Relaxed structures: Si4C3Ge

Hydrostatic pressure was applied to Si4C3Ge. The atoms and the lattice relaxed at each pressure.

Si4C3Ge (Pmm2), unstable to distortion according to a learned potential, relaxed in rev-vdW-DF2 (VASP):
{"group": "Pmm2", "cell": {"a": 2.831, "b": 3.033, "c": 12.837}, "sites": [["C", "1a", 0, 0, 0.0616], ["C", "1b", 0, 0.5, 0.308], ["C", "1d", 0.5, 0.5, 0.2393], ["Ge", "1d", 0.5, 0.5, 0.8123], ["Si", "1a", 0, 0, 0.398], ["Si", "1b", 0, 0.5, 0.9759], ["Si", "1c", 0.5, 0, 0.1519], ["Si", "1c", 0.5, 0, 0.553]]}

Si4C3Ge (Pmm2), at 2 GPa, relaxed in rev-vdW-DF2 (VASP):
{"group": "Pmm2", "cell": {"a": 2.812, "b": 3.016, "c": 12.63}, "sites": [["C", "1a", 0, 0, 0.0596], ["C", "1b", 0, 0.5, 0.3098], ["C", "1d", 0.5, 0.5, 0.2404], ["Ge", "1d", 0.5, 0.5, 0.8064], ["Si", "1a", 0, 0, 0.4013], ["Si", "1b", 0, 0.5, 0.9726], ["Si", "1c", 0.5, 0, 0.1514], ["Si", "1c", 0.5, 0, 0.5585]]}

Si4C3Ge (Pmm2), at 4 GPa, relaxed in rev-vdW-DF2 (VASP):
{"group": "Pmm2", "cell": {"a": 2.794, "b": 3.001, "c": 12.493}, "sites": [["C", "1a", 0, 0, 0.0582], ["C", "1b", 0, 0.5, 0.311], ["C", "1d", 0.5, 0.5, 0.2411], ["Ge", "1d", 0.5, 0.5, 0.8025], ["Si", "1a", 0, 0, 0.4035], ["Si", "1b", 0, 0.5, 0.9704], ["Si", "1c", 0.5, 0, 0.1512], ["Si", "1c", 0.5, 0, 0.5621]]}

Si4C3Ge (Pmm2), at 6 GPa, relaxed in rev-vdW-DF2 (VASP):
{"group": "Pmm2", "cell": {"a": 2.778, "b": 2.986, "c": 12.377}, "sites": [["C", "1a", 0, 0, 0.057], ["C", "1b", 0, 0.5, 0.3119], ["C", "1d", 0.5, 0.5, 0.2418], ["Ge", "1d", 0.5, 0.5, 0.7991], ["Si", "1a", 0, 0, 0.4054], ["Si", "1b", 0, 0.5, 0.9685], ["Si", "1c", 0.5, 0, 0.1509], ["Si", "1c", 0.5, 0, 0.5654]]}

Si4C3Ge (Pmm2), at 8 GPa, relaxed in rev-vdW-DF2 (VASP):
{"group": "Pmm2", "cell": {"a": 2.763, "b": 2.972, "c": 12.26}, "sites": [["C", "1a", 0, 0, 0.0559], ["C", "1b", 0, 0.5, 0.3129], ["C", "1d", 0.5, 0.5, 0.2425], ["Ge", "1d", 0.5, 0.5, 0.7953], ["Si", "1a", 0, 0, 0.4074], ["Si", "1b", 0, 0.5, 0.9666], ["Si", "1c", 0.5, 0, 0.1507], ["Si", "1c", 0.5, 0, 0.5688]]}
